Relaxed structures from a DFT study of As on O's site in LiNbO3 (R3c)

They can include metastable forms and reference structures, such as a clean host or a free molecule. Learned potentials proposed many of the starting structures, and made any amorphous part.

A periodic cell (AsLi16Nb16O47, charge -1), relaxed in r2SCAN:
80
Lattice="-5.1376 -8.8986 0 -10.2753 0 0 -5.1376 -2.9662 -9.2559" pbc="T T T"
Li -12.827 -7.452 -9.228
Li -7.699 -7.4 -9.203
Nb -12.886 -10.486 -8.631
Nb -17.887 -10.395 -8.577
Nb -15.397 -6.023 -8.513
Nb -10.276 -5.918 -8.532
O -12.175 -8.788 -7.898
O -9.31 -10.667 -7.799
O -6.704 -2.934 -7.818
O -14.513 -10.547 -7.656
Li -10.206 -9.011 -7.67
O -9.271 -7.33 -7.679
O -14.661 -4.446 -7.718
O -9.574 -4.394 -7.665
O -11.82 -2.898 -7.687
O -17.29 -8.862 -7.615
O -14.4 -7.313 -7.609
O -11.91 -6.173 -7.615
O -6.803 -6.125 -7.65
Li -15.39 -8.871 -6.864
Li -12.826 -4.596 -6.915
Li -7.695 -4.479 -6.927
Nb -5.066 -3.075 -6.34
Nb -12.627 -7.662 -6.216
Nb -7.769 -7.443 -6.203
Nb -10.31 -2.954 -6.232
As -11.359 -10.027 -5.611
O -8.401 -5.854 -5.362
O -6.143 -4.38 -5.366
O -8.646 -3.19 -5.357
O -13.729 -3.135 -5.351
O -16.099 -10.324 -5.326
O -13.964 -8.723 -5.307
O -16.353 -7.572 -5.303
O -13.463 -5.919 -5.329
O -11.273 -4.307 -5.334
O -8.641 -8.746 -5.206
O -11.13 -7.297 -5.163
Li -15.367 -5.961 -4.753
Li -10.202 -5.799 -4.561
Li -2.586 -1.533 -4.578
Li -8.159 -1.613 -4.429
Nb -12.898 -4.562 -3.999
Nb -15.454 -8.823 -3.898
Nb -7.662 -4.465 -3.947
Nb -10.23 -8.817 -3.727
O -4.28 -4.608 -3.051
O -12.202 -2.898 -3.053
O -7.066 -2.876 -3.058
O -6.845 -9.052 -3.017
O -14.704 -7.328 -3.016
O -9.497 -7.186 -3.03
O -11.87 -5.764 -2.963
O -6.727 -5.809 -3.008
O -9.375 -4.563 -3.043
O -4.183 -1.381 -2.983
O -9.326 -1.326 -2.986
O -11.91 -8.994 -2.874
Li -12.835 -7.399 -2.263
Li -7.691 -7.404 -2.282
Li -10.309 -2.956 -2.332
Li -5.158 -2.963 -2.31
Nb -10.234 -5.884 -1.629
Nb -5.118 -5.907 -1.62
Nb -2.512 -1.579 -1.642
Nb -7.725 -1.502 -1.583
O -8.395 -8.833 -0.774
O -13.511 -8.84 -0.743
O -11.232 -7.276 -0.727
O -6.092 -7.279 -0.74
O -13.741 -6.088 -0.682
O -8.587 -6.103 -0.745
O -10.96 -4.365 -0.71
O -5.806 -4.381 -0.722
O -8.674 -2.877 -0.702
O -3.547 -2.852 -0.693
O -11.148 -1.681 -0.736
O -6.034 -1.695 -0.689
Li -10.249 -0.017 -0.027
Li -5.129 -0.04 -0.029

A periodic cell (AsLi16Nb16O47, charge +1), relaxed in r2SCAN:
80
Lattice="-5.1376 -8.8986 0 -10.2753 0 0 -5.1376 -2.9662 -9.2559" pbc="T T T"
Li -7.708 -7.408 -9.254
Li -10.309 -2.995 -9.245
Nb -12.842 -10.556 -8.597
Nb -17.938 -10.368 -8.56
Nb -15.403 -6.056 -8.614
Nb -10.249 -5.932 -8.573
O -6.687 -3.028 -7.859
O -14.597 -4.454 -7.822
O -9.327 -10.625 -7.706
O -14.355 -7.351 -7.701
O -9.206 -7.278 -7.711
O -11.931 -6.256 -7.688
O -6.761 -6.097 -7.664
O -9.617 -4.41 -7.673
O -11.827 -2.875 -7.699
O -14.475 -10.588 -7.633
O -17.263 -8.848 -7.637
O -11.922 -9.187 -7.237
Li -9.99 -8.898 -7.105
Li -12.698 -4.538 -7.013
Li -15.364 -8.917 -6.907
Li -7.734 -4.474 -6.917
Nb -4.95 -3.253 -6.395
Nb -12.845 -7.364 -6.166
Nb -7.696 -7.395 -6.231
Nb -10.338 -2.965 -6.24
As -11.544 -10.242 -5.68
O -8.717 -8.723 -5.362
O -8.366 -5.856 -5.351
O -13.578 -5.822 -5.356
O -11.317 -4.356 -5.376
O -8.69 -3.26 -5.353
O -16.082 -10.324 -5.321
O -13.92 -8.701 -5.317
O -16.31 -7.554 -5.319
O -6.091 -4.339 -5.342
O -13.697 -3.103 -5.329
O -11.215 -7.434 -5.232
Li -7.76 -10.348 -4.65
Li -10.239 -5.86 -4.602
Li -5.142 -5.911 -4.551
Li -8.306 -1.643 -4.45
Nb -15.473 -8.809 -3.894
Nb -10.281 -8.82 -3.864
Nb -12.823 -4.452 -3.899
Nb -7.7 -4.448 -3.915
O -7.056 -2.832 -3.116
O -4.19 -1.373 -3.103
O -6.878 -9.032 -3.033
O -14.727 -7.316 -3.007
O -9.515 -7.23 -3.041
O -11.843 -5.774 -2.991
O -6.699 -5.791 -3.022
O -9.357 -4.582 -3.003
O -4.238 -4.615 -3.026
O -12.145 -2.884 -3.046
O -9.351 -1.29 -2.988
O -11.906 -8.991 -2.916
Li -5.162 -2.953 -2.36
Li -12.838 -7.376 -2.272
Li -7.664 -7.374 -2.304
Li -10.265 -2.94 -2.311
Nb -2.559 -1.518 -1.656
Nb -10.189 -5.957 -1.599
Nb -5.12 -5.902 -1.587
Nb -7.706 -1.45 -1.609
O -8.704 -2.852 -0.784
O -3.585 -2.849 -0.761
O -11.201 -1.687 -0.756
O -13.517 -8.812 -0.739
O -8.429 -8.847 -0.741
O -11.223 -7.283 -0.719
O -6.135 -7.264 -0.709
O -13.726 -6.09 -0.691
O -10.957 -4.39 -0.736
O -5.844 -4.384 -0.73
O -6.052 -1.682 -0.699
O -8.557 -6.081 -0.621
Li -15.396 -8.921 -0.084
Li -7.703 -4.357 -0.057

A periodic cell (AsLi16Nb16O47, charge +3), relaxed in r2SCAN:
80
Lattice="-5.1376 -8.8986 0 -10.2753 0 0 -5.1376 -2.9662 -9.2559" pbc="T T T"
Li -7.755 -7.4 -9.215
Li -10.344 -3.02 -9.214
Nb -13.04 -10.385 -8.824
Nb -17.925 -10.349 -8.562
Nb -15.415 -6.017 -8.568
Nb -10.24 -5.913 -8.562
O -14.59 -4.437 -7.774
O -14.511 -10.552 -7.653
O -9.326 -10.602 -7.676
O -14.377 -7.331 -7.676
O -9.205 -7.262 -7.698
O -11.92 -6.241 -7.672
O -9.617 -4.385 -7.658
O -11.833 -2.853 -7.678
O -17.268 -8.828 -7.636
O -6.763 -6.081 -7.609
O -6.777 -2.785 -7.54
O -12.007 -9.093 -7.425
Li -10.064 -8.855 -7.139
Li -12.642 -4.55 -7.034
Li -15.401 -8.895 -6.873
Li -7.749 -4.46 -6.928
Nb -4.815 -3.203 -6.375
As -11.945 -10.445 -6.179
Nb -12.871 -7.357 -6.185
Nb -7.71 -7.407 -6.226
Nb -10.335 -2.944 -6.214
O -8.797 -8.779 -5.383
O -13.538 -5.806 -5.351
O -11.289 -4.361 -5.362
O -16.092 -10.303 -5.319
O -13.912 -8.677 -5.304
O -11.21 -7.662 -5.277
O -16.341 -7.562 -5.302
O -8.363 -5.868 -5.336
O -6.066 -4.183 -5.319
O -8.686 -3.212 -5.306
O -13.607 -3.057 -5.262
Li -10.254 -5.877 -4.682
Li -7.707 -10.289 -4.625
Li -5.139 -5.904 -4.546
Li -8.132 -1.549 -4.302
Nb -15.461 -8.823 -3.884
Nb -12.82 -4.426 -3.899
Nb -7.692 -4.437 -3.915
Nb -10.197 -8.779 -3.827
O -11.919 -9.121 -3.084
O -7.081 -2.855 -3.06
O -4.166 -1.373 -3.086
O -6.878 -9.053 -3.028
O -14.735 -7.312 -3.01
O -11.824 -5.829 -3.02
O -6.671 -5.773 -3.04
O -9.37 -4.643 -3.014
O -4.2 -4.617 -3.02
O -12.099 -2.909 -2.98
O -9.352 -1.286 -2.961
O -9.501 -7.323 -2.941
Li -7.613 -7.361 -2.454
Li -12.865 -7.452 -2.347
Li -5.161 -2.95 -2.347
Li -10.2 -2.93 -2.319
Nb -10.347 -5.865 -1.635
Nb -5.119 -5.908 -1.574
Nb -7.696 -1.454 -1.587
Nb -2.523 -1.548 -1.647
O -13.48 -8.781 -0.757
O -8.445 -8.849 -0.719
O -11.209 -7.277 -0.717
O -6.15 -7.281 -0.71
O -13.727 -6.084 -0.682
O -8.594 -5.995 -0.666
O -11.001 -4.351 -0.712
O -5.824 -4.379 -0.727
O -8.727 -2.823 -0.75
O -3.571 -2.834 -0.742
O -6.041 -1.67 -0.693
O -11.212 -1.619 -0.654
Li -15.363 -8.862 -0.103
Li -7.676 -4.304 -0.057

A periodic cell (AsLi16Nb16O47, atomic moments summing to 0.6 μB), relaxed in r2SCAN:
80
Lattice="-5.1376 -8.8986 0 -10.2753 0 0 -5.1376 -2.9662 -9.2559" pbc="T T T"
Li -10.288 -2.986 -9.252
Li -12.832 -7.429 -9.195
Li -7.716 -7.407 -9.23
Nb -12.856 -10.459 -8.551
Nb -17.923 -10.39 -8.559
Nb -15.423 -6.04 -8.589
Nb -10.272 -5.905 -8.552
Li -10.221 -8.949 -7.803
O -14.613 -4.445 -7.833
O -6.707 -2.959 -7.808
O -9.335 -10.641 -7.75
O -12.147 -8.87 -7.68
O -14.408 -7.32 -7.673
O -9.263 -7.301 -7.678
O -11.932 -6.166 -7.653
O -6.788 -6.102 -7.664
O -9.588 -4.393 -7.666
O -11.827 -2.891 -7.684
O -14.521 -10.569 -7.641
O -17.29 -8.851 -7.627
Li -12.757 -4.541 -6.951
Li -15.388 -8.879 -6.892
Li -7.723 -4.473 -6.925
Nb -4.978 -3.254 -6.375
Nb -12.791 -7.432 -6.176
Nb -7.76 -7.433 -6.217
Nb -10.32 -2.961 -6.231
As -11.319 -10.213 -5.535
O -13.539 -5.864 -5.371
O -8.393 -5.85 -5.365
O -6.111 -4.395 -5.362
O -13.669 -3.158 -5.366
O -8.65 -3.206 -5.362
O -16.102 -10.336 -5.313
O -13.935 -8.72 -5.332
O -16.333 -7.573 -5.321
O -11.277 -4.35 -5.347
O -8.638 -8.725 -5.214
O -11.202 -7.434 -5.202
Li -15.395 -5.951 -4.629
Li -10.235 -5.876 -4.592
Li -2.618 -1.498 -4.601
Li -8.226 -1.563 -4.51
Nb -15.48 -8.818 -3.907
Nb -12.828 -4.457 -3.91
Nb -7.707 -4.452 -3.932
Nb -10.223 -8.824 -3.752
O -7.048 -2.861 -3.093
O -6.853 -9.042 -3.005
O -14.717 -7.323 -3.026
O -9.499 -7.177 -3.04
O -11.864 -5.791 -2.991
O -6.72 -5.794 -3.019
O -9.378 -4.558 -3.029
O -4.252 -4.61 -3.045
O -12.169 -2.895 -3.04
O -4.152 -1.391 -3.012
O -9.319 -1.3 -3.008
O -11.885 -8.989 -2.874
Li -12.842 -7.403 -2.268
Li -7.684 -7.371 -2.266
Li -5.156 -2.953 -2.341
Li -10.284 -2.927 -2.31
Nb -10.223 -5.922 -1.613
Nb -5.131 -5.909 -1.627
Nb -7.72 -1.486 -1.605
Nb -2.56 -1.497 -1.592
O -8.683 -2.879 -0.766
O -11.162 -1.667 -0.761
O -13.506 -8.831 -0.742
O -8.425 -8.828 -0.746
O -11.239 -7.268 -0.714
O -6.115 -7.264 -0.715
O -13.764 -6.095 -0.665
O -8.588 -6.096 -0.69
O -10.978 -4.365 -0.747
O -5.817 -4.41 -0.69
O -3.555 -2.854 -0.709
O -6.034 -1.697 -0.705
Li -10.249 -0.019 -0.055

A periodic cell (AsLi16Nb16O47, charge +2, atomic moments summing to 0.7 μB), relaxed in r2SCAN:
80
Lattice="-5.1376 -8.8986 0 -10.2753 0 0 -5.1376 -2.9662 -9.2559" pbc="T T T"
Li -10.328 -2.996 -9.238
Nb -12.866 -10.601 -8.639
Nb -17.932 -10.383 -8.557
Nb -15.419 -6.088 -8.61
Nb -10.248 -5.909 -8.581
O -14.546 -4.495 -7.849
O -6.689 -3.026 -7.826
O -9.329 -10.659 -7.696
O -14.361 -7.366 -7.681
O -9.18 -7.25 -7.736
O -11.915 -6.293 -7.673
O -9.615 -4.403 -7.657
O -11.799 -2.867 -7.691
O -14.473 -10.57 -7.633
O -17.297 -8.86 -7.618
O -6.749 -6.101 -7.631
Li -9.97 -8.878 -7.328
O -11.901 -9.24 -7.2
Li -12.635 -4.551 -7.046
Li -15.38 -8.927 -6.899
Li -7.739 -4.475 -6.907
Nb -4.915 -3.338 -6.434
Nb -12.865 -7.358 -6.151
Nb -7.728 -7.402 -6.22
Nb -10.311 -2.943 -6.223
As -11.442 -10.233 -5.735
O -8.814 -8.728 -5.398
O -13.589 -5.822 -5.353
O -11.296 -4.337 -5.37
O -6.089 -4.34 -5.352
O -8.614 -3.17 -5.37
O -16.098 -10.318 -5.32
O -13.885 -8.745 -5.302
O -16.334 -7.575 -5.318
O -8.379 -5.842 -5.347
O -13.708 -3.107 -5.332
O -11.243 -7.443 -5.195
Li -7.795 -10.331 -4.672
Li -10.249 -5.834 -4.609
Li -5.163 -5.927 -4.533
Li -8.217 -1.581 -4.374
Nb -15.48 -8.822 -3.894
Nb -12.819 -4.454 -3.894
Nb -7.706 -4.431 -3.919
Nb -10.294 -8.757 -3.81
O -7.057 -2.808 -3.122
O -4.208 -1.343 -3.117
O -6.883 -9.031 -3.025
O -14.744 -7.317 -3.016
O -9.478 -7.236 -2.996
O -11.831 -5.776 -2.999
O -6.697 -5.765 -3.029
O -9.362 -4.586 -3.011
O -4.226 -4.615 -3.02
O -12.146 -2.882 -3.045
O -9.362 -1.294 -2.971
O -11.93 -8.99 -2.921
Li -5.164 -2.941 -2.373
Li -12.858 -7.371 -2.271
Li -7.634 -7.358 -2.317
Li -10.261 -2.943 -2.316
Nb -2.55 -1.534 -1.67
Nb -10.19 -5.938 -1.574
Nb -5.122 -5.896 -1.592
Nb -7.727 -1.471 -1.589
O -8.712 -2.881 -0.791
O -3.6 -2.841 -0.778
O -8.45 -8.862 -0.738
O -13.517 -8.819 -0.731
O -11.226 -7.273 -0.717
O -6.152 -7.255 -0.706
O -13.745 -6.102 -0.674
O -10.986 -4.388 -0.732
O -5.84 -4.385 -0.725
O -11.212 -1.69 -0.736
O -6.064 -1.676 -0.684
O -8.565 -6.066 -0.6
Li -15.396 -8.911 -0.107
Li -7.686 -4.368 -0.054
Li -2.603 -4.444 -0.001

A periodic cell (AsLi16Nb16O47, charge +3), relaxed in r2SCAN:
80
Lattice="-5.1376 -8.8986 0 -10.2753 0 0 -5.1376 -2.9662 -9.2559" pbc="T T T"
Li -12.778 -7.449 -9.247
Li -10.268 -2.987 -9.171
Nb -15.473 -6.083 -8.676
Nb -17.893 -10.408 -8.562
Nb -12.888 -10.41 -8.527
Nb -10.279 -5.894 -8.514
Li -10.238 -8.873 -8.427
O -9.328 -10.733 -7.743
O -12.252 -8.822 -7.682
O -9.249 -7.286 -7.682
O -11.812 -2.884 -7.655
O -14.554 -10.584 -7.635
O -17.337 -8.863 -7.616
O -14.498 -7.338 -7.609
O -11.94 -6.166 -7.622
O -6.805 -6.059 -7.61
O -14.588 -4.564 -7.632
O -9.582 -4.389 -7.611
O -6.681 -2.754 -7.517
Li -15.47 -8.969 -6.88
Li -12.676 -4.507 -6.934
Li -7.738 -4.368 -6.871
Nb -4.985 -3.303 -6.448
Nb -7.662 -7.294 -6.276
Nb -13.004 -7.4 -6.25
Nb -10.287 -2.958 -6.196
As -10.374 -9.182 -6.088
O -16.127 -10.323 -5.319
O -13.865 -8.805 -5.326
O -8.789 -8.734 -5.275
O -11.195 -7.696 -5.303
O -16.358 -7.61 -5.31
O -13.546 -5.88 -5.317
O -8.415 -5.852 -5.333
O -11.304 -4.333 -5.336
O -6.132 -4.307 -5.335
O -13.764 -3.1 -5.311
O -8.607 -3.135 -5.31
Li -10.3 -5.952 -4.649
Li -5.168 -5.942 -4.596
Li -2.593 -1.479 -4.591
Li -7.871 -1.484 -4.466
Nb -15.459 -8.936 -3.885
Nb -12.812 -4.42 -3.885
Nb -7.732 -4.418 -3.899
Nb -10.256 -8.908 -3.556
O -12.022 -9.129 -3.01
O -6.851 -9.089 -2.997
O -14.742 -7.377 -3.044
O -9.514 -7.26 -2.986
O -11.864 -5.82 -3.032
O -6.735 -5.814 -3.048
O -9.396 -4.596 -2.994
O -4.248 -4.624 -3.041
O -12.141 -2.906 -2.972
O -7.015 -2.895 -3.028
O -9.311 -1.377 -2.995
O -4.152 -1.465 -2.945
Li -10.271 -2.964 -2.386
Li -12.881 -7.434 -2.301
Li -7.656 -7.407 -2.266
Li -5.143 -3.019 -2.258
Nb -5.146 -5.929 -1.727
Nb -10.245 -5.949 -1.622
Nb -7.726 -1.535 -1.55
Nb -2.542 -1.506 -1.532
O -13.505 -8.876 -0.731
O -8.39 -8.84 -0.687
O -11.27 -7.312 -0.745
O -6.145 -7.222 -0.666
O -13.829 -6.163 -0.653
O -8.643 -6.087 -0.661
O -11.054 -4.402 -0.702
O -5.759 -4.45 -0.656
O -8.72 -2.926 -0.695
O -3.537 -2.846 -0.667
O -6.035 -1.692 -0.684
O -11.139 -1.623 -0.629
Li -15.376 -8.806 -0.165
Li -2.677 -4.511 -0.037

A periodic cell (AsLi16Nb16O47, charge +3), relaxed in r2SCAN:
80
Lattice="-5.1376 -8.8986 0 -10.2753 0 0 -5.1376 -2.9662 -9.2559" pbc="T T T"
Li -12.812 -7.423 -9.219
Nb -17.993 -10.345 -8.563
Nb -15.415 -6.054 -8.645
Nb -10.279 -5.927 -8.592
Nb -12.836 -10.37 -8.498
O -17.239 -8.838 -7.677
O -14.387 -7.279 -7.683
O -9.236 -7.267 -7.69
O -14.583 -4.455 -7.704
O -9.606 -4.366 -7.747
O -11.909 -2.876 -7.696
O -14.487 -10.569 -7.61
O -9.374 -10.519 -7.601
O -12.137 -8.843 -7.619
O -11.909 -6.154 -7.645
O -6.764 -6.054 -7.618
O -6.641 -2.793 -7.601
Li -10.246 -8.806 -7.075
Li -7.739 -4.335 -6.969
Li -15.358 -8.932 -6.912
Li -12.759 -4.577 -6.927
Nb -4.941 -3.206 -6.458
Nb -7.644 -7.384 -6.344
Nb -10.402 -3.067 -6.333
Nb -12.808 -7.408 -6.197
O -8.629 -8.855 -5.424
O -13.958 -8.653 -5.363
O -11.324 -4.403 -5.375
O -6.116 -4.208 -5.359
O -8.713 -3.349 -5.419
O -15.974 -10.379 -5.329
O -11.138 -7.76 -5.314
O -16.342 -7.557 -5.311
O -13.497 -5.868 -5.338
O -8.401 -5.949 -5.303
O -13.707 -3.124 -5.325
Li -14.028 -10.475 -4.98
Li -10.348 -5.944 -4.593
Li -5.088 -5.86 -4.579
Li -12.71 -1.572 -4.639
As -6.69 -1.538 -4.541
Nb -7.778 -4.561 -3.989
Nb -15.477 -8.764 -3.872
Nb -9.864 -8.82 -3.936
Nb -12.816 -4.435 -3.878
O -11.792 -9.157 -3.166
O -6.904 -2.833 -3.209
O -9.264 -1.28 -3.074
O -6.863 -9.029 -3.023
O -14.7 -7.309 -2.996
O -9.49 -7.236 -2.987
O -11.803 -5.808 -3.022
O -6.692 -5.784 -3.041
O -9.343 -4.565 -2.971
O -4.224 -4.627 -3.029
O -12.116 -2.894 -3.024
O -4.073 -1.397 -2.999
Li -12.794 -7.414 -2.413
Li -10.249 -2.904 -2.411
Li -5.072 -2.973 -2.299
Li -7.639 -7.358 -2.164
Nb -10.259 -5.953 -1.57
Nb -5.134 -5.894 -1.589
Nb -7.729 -1.46 -1.608
Nb -2.523 -1.481 -1.553
O -13.509 -8.811 -0.758
O -8.665 -2.855 -0.764
O -6.043 -1.66 -0.758
O -8.348 -8.838 -0.683
O -11.256 -7.31 -0.724
O -6.136 -7.252 -0.723
O -13.743 -6.101 -0.679
O -8.609 -6.093 -0.657
O -10.996 -4.372 -0.707
O -5.833 -4.347 -0.747
O -3.532 -2.849 -0.721
O -11.108 -1.629 -0.704
Li -15.425 -8.848 -0.17
Li -2.623 -4.449 -0.071
Li -5.109 -0.025 -0.052

A periodic cell (AsLi16Nb16O47, charge +2, atomic moments summing to 0.7 μB), relaxed in r2SCAN:
80
Lattice="-5.1376 -8.8986 0 -10.2753 0 0 -5.1376 -2.9662 -9.2559" pbc="T T T"
Li -7.722 -7.423 -9.235
Li -10.319 -3.012 -9.237
Nb -12.864 -10.62 -8.635
Nb -15.406 -6.1 -8.592
Nb -10.225 -5.915 -8.55
Nb -17.899 -10.406 -8.543
Li -10.11 -8.945 -8.037
O -14.524 -4.505 -7.837
O -6.677 -3.028 -7.805
O -9.317 -10.677 -7.721
O -14.34 -7.371 -7.671
O -9.201 -7.296 -7.701
O -11.902 -6.274 -7.652
O -11.774 -2.886 -7.678
O -14.461 -10.573 -7.615
O -17.278 -8.871 -7.608
O -6.736 -6.115 -7.628
O -9.581 -4.413 -7.63
O -11.865 -9.208 -7.228
Li -12.622 -4.545 -7.021
Li -15.36 -8.916 -6.89
Li -7.707 -4.516 -6.89
Nb -4.913 -3.351 -6.433
Nb -7.741 -7.452 -6.204
Nb -10.279 -2.945 -6.203
Nb -12.831 -7.354 -6.136
As -11.284 -10.143 -5.786
O -8.356 -5.851 -5.352
O -11.284 -4.336 -5.354
O -16.092 -10.329 -5.308
O -13.847 -8.754 -5.303
O -8.722 -8.735 -5.264
O -16.315 -7.599 -5.318
O -13.583 -5.821 -5.342
O -6.085 -4.351 -5.349
O -8.597 -3.161 -5.335
O -13.707 -3.109 -5.329
O -11.233 -7.421 -5.156
Li -7.764 -10.364 -4.637
Li -5.167 -5.955 -4.575
Li -10.215 -5.842 -4.602
Li -8.086 -1.551 -4.367
Nb -15.451 -8.845 -3.902
Nb -12.806 -4.468 -3.893
Nb -7.696 -4.438 -3.918
Nb -10.264 -8.771 -3.785
O -7.02 -2.843 -3.097
O -4.191 -1.356 -3.072
O -6.837 -9.048 -2.993
O -14.714 -7.335 -3.014
O -9.471 -7.229 -2.983
O -11.839 -5.778 -2.973
O -6.694 -5.792 -3.027
O -9.351 -4.595 -3.001
O -4.224 -4.607 -3.012
O -12.136 -2.888 -3.039
O -9.324 -1.319 -2.986
O -11.925 -9.034 -2.942
Li -12.835 -7.41 -2.266
Li -7.624 -7.382 -2.329
Li -10.232 -2.945 -2.328
Li -5.145 -2.935 -2.344
Nb -2.524 -1.556 -1.655
Nb -10.172 -5.941 -1.564
Nb -5.114 -5.902 -1.641
Nb -7.71 -1.494 -1.581
O -8.698 -2.9 -0.784
O -8.436 -8.871 -0.73
O -13.486 -8.833 -0.733
O -11.222 -7.282 -0.717
O -6.127 -7.24 -0.664
O -10.978 -4.396 -0.72
O -5.811 -4.437 -0.664
O -3.575 -2.855 -0.744
O -11.185 -1.694 -0.723
O -6.042 -1.706 -0.673
O -13.782 -6.114 -0.621
O -8.56 -6.075 -0.58
Li -15.368 -8.919 -0.106
Li -7.674 -4.375 -0.025

A periodic cell (AsLi16Nb16O47, atomic moments summing to 0.7 μB), relaxed in r2SCAN:
80
Lattice="-5.1376 -8.8986 0 -10.2753 0 0 -5.1376 -2.9662 -9.2559" pbc="T T T"
Li -17.953 -7.418 -9.241
Li -12.811 -7.393 -9.229
Li -10.246 -2.983 -9.236
Nb -15.392 -6.045 -8.592
Nb -10.24 -5.941 -8.553
Nb -17.925 -10.386 -8.544
Nb -12.781 -10.447 -8.517
O -14.589 -4.464 -7.815
O -6.66 -2.981 -7.804
O -9.313 -10.628 -7.693
O -14.371 -7.339 -7.676
O -9.224 -7.311 -7.678
O -11.915 -6.193 -7.661
O -6.765 -6.121 -7.66
O -9.577 -4.42 -7.666
O -11.81 -2.893 -7.682
O -14.467 -10.598 -7.633
O -17.25 -8.865 -7.622
O -12.058 -8.933 -7.566
Li -10.085 -8.935 -7.13
Li -12.718 -4.541 -6.967
Li -15.345 -8.921 -6.897
Li -7.702 -4.473 -6.918
Nb -4.952 -3.267 -6.348
Nb -12.795 -7.411 -6.173
Nb -7.698 -7.419 -6.219
Nb -10.306 -2.981 -6.243
As -11.396 -10.326 -5.43
O -13.531 -5.859 -5.356
O -11.276 -4.367 -5.356
O -6.083 -4.437 -5.353
O -8.649 -3.275 -5.361
O -16.046 -10.347 -5.306
O -8.673 -8.751 -5.314
O -13.906 -8.717 -5.317
O -16.304 -7.576 -5.302
O -8.373 -5.883 -5.342
O -13.651 -3.146 -5.334
O -11.179 -7.472 -5.224
Li -15.361 -5.947 -4.569
Li -10.224 -5.881 -4.582
Li -2.579 -1.486 -4.599
Li -8.325 -1.631 -4.518
Nb -15.448 -8.817 -3.882
Nb -12.797 -4.456 -3.89
Nb -7.673 -4.479 -3.911
Nb -10.208 -8.83 -3.778
O -7.038 -2.877 -3.077
O -6.839 -9.053 -3.016
O -14.692 -7.326 -3.003
O -9.471 -7.201 -3.027
O -11.822 -5.797 -2.989
O -6.681 -5.812 -3.001
O -9.343 -4.578 -3.01
O -4.218 -4.629 -3.022
O -12.133 -2.901 -3.029
O -4.12 -1.381 -3.02
O -9.304 -1.3 -2.986
O -11.841 -8.979 -2.843
Li -5.12 -2.966 -2.343
Li -10.259 -2.948 -2.294
Li -12.809 -7.386 -2.248
Li -7.649 -7.395 -2.237
Nb -10.182 -5.951 -1.593
Nb -5.102 -5.917 -1.578
Nb -7.684 -1.476 -1.593
Nb -2.544 -1.493 -1.583
O -8.662 -2.874 -0.759
O -13.496 -8.835 -0.719
O -8.388 -8.841 -0.73
O -11.206 -7.278 -0.696
O -6.098 -7.293 -0.723
O -13.705 -6.106 -0.68
O -8.546 -6.102 -0.655
O -10.938 -4.382 -0.739
O -5.816 -4.397 -0.712
O -3.541 -2.867 -0.717
O -11.147 -1.685 -0.745
O -6.013 -1.696 -0.694
Li -10.238 -0.033 -0.023

A periodic cell (AsLi16Nb16O47, atomic moments summing to 0.7 μB), relaxed in r2SCAN:
80
Lattice="-5.1376 -8.8986 0 -10.2753 0 0 -5.1376 -2.9662 -9.2559" pbc="T T T"
Li -17.979 -7.416 -9.253
Li -10.267 -2.982 -9.244
Nb -17.941 -10.377 -8.557
Nb -15.417 -6.047 -8.606
Nb -10.256 -5.937 -8.564
Nb -12.808 -10.441 -8.53
O -14.606 -4.461 -7.821
O -6.688 -2.981 -7.81
O -9.33 -10.637 -7.711
O -14.39 -7.336 -7.69
O -9.244 -7.305 -7.691
O -11.937 -6.194 -7.681
O -6.787 -6.116 -7.674
O -9.6 -4.418 -7.674
O -11.828 -2.888 -7.696
O -14.492 -10.597 -7.646
O -17.272 -8.857 -7.637
O -12.075 -8.939 -7.572
Li -10.106 -8.933 -7.181
Li -12.738 -4.53 -6.981
Li -15.368 -8.914 -6.911
Li -7.725 -4.47 -6.936
Nb -4.982 -3.266 -6.359
Nb -12.817 -7.401 -6.189
Nb -7.722 -7.413 -6.229
Nb -10.326 -2.967 -6.249
As -11.406 -10.311 -5.482
O -8.399 -5.877 -5.356
O -13.56 -5.85 -5.373
O -11.299 -4.358 -5.366
O -6.111 -4.438 -5.369
O -8.674 -3.258 -5.362
O -16.086 -10.337 -5.327
O -13.921 -8.712 -5.333
O -8.691 -8.742 -5.315
O -16.324 -7.57 -5.317
O -13.683 -3.144 -5.345
O -11.207 -7.455 -5.224
Li -15.393 -5.944 -4.579
Li -10.248 -5.874 -4.596
Li -2.614 -1.481 -4.617
Li -8.288 -1.632 -4.5
Nb -15.464 -8.821 -3.902
Nb -12.819 -4.452 -3.899
Nb -7.696 -4.475 -3.926
Nb -10.236 -8.819 -3.787
O -7.062 -2.877 -3.086
O -6.854 -9.051 -3.025
O -14.716 -7.325 -3.018
O -9.49 -7.198 -3.038
O -11.846 -5.791 -2.995
O -6.705 -5.81 -3.016
O -9.367 -4.584 -3.026
O -4.243 -4.626 -3.038
O -12.16 -2.894 -3.041
O -4.147 -1.365 -3.03
O -9.328 -1.301 -2.996
O -11.875 -8.981 -2.865
Li -5.147 -2.96 -2.353
Li -12.836 -7.382 -2.264
Li -7.668 -7.391 -2.264
Li -10.278 -2.943 -2.308
Nb -10.201 -5.945 -1.602
Nb -5.122 -5.916 -1.592
Nb -7.706 -1.471 -1.601
Nb -2.562 -1.484 -1.595
O -10.964 -4.38 -0.754
O -8.692 -2.868 -0.772
O -11.168 -1.679 -0.751
O -13.518 -8.83 -0.732
O -8.411 -8.836 -0.743
O -11.227 -7.279 -0.712
O -6.121 -7.289 -0.732
O -13.726 -6.103 -0.696
O -8.569 -6.091 -0.662
O -5.835 -4.396 -0.725
O -3.563 -2.86 -0.731
O -6.035 -1.69 -0.706
Li -7.7 -4.401 -0.009
Li -10.258 -0.025 -0.039
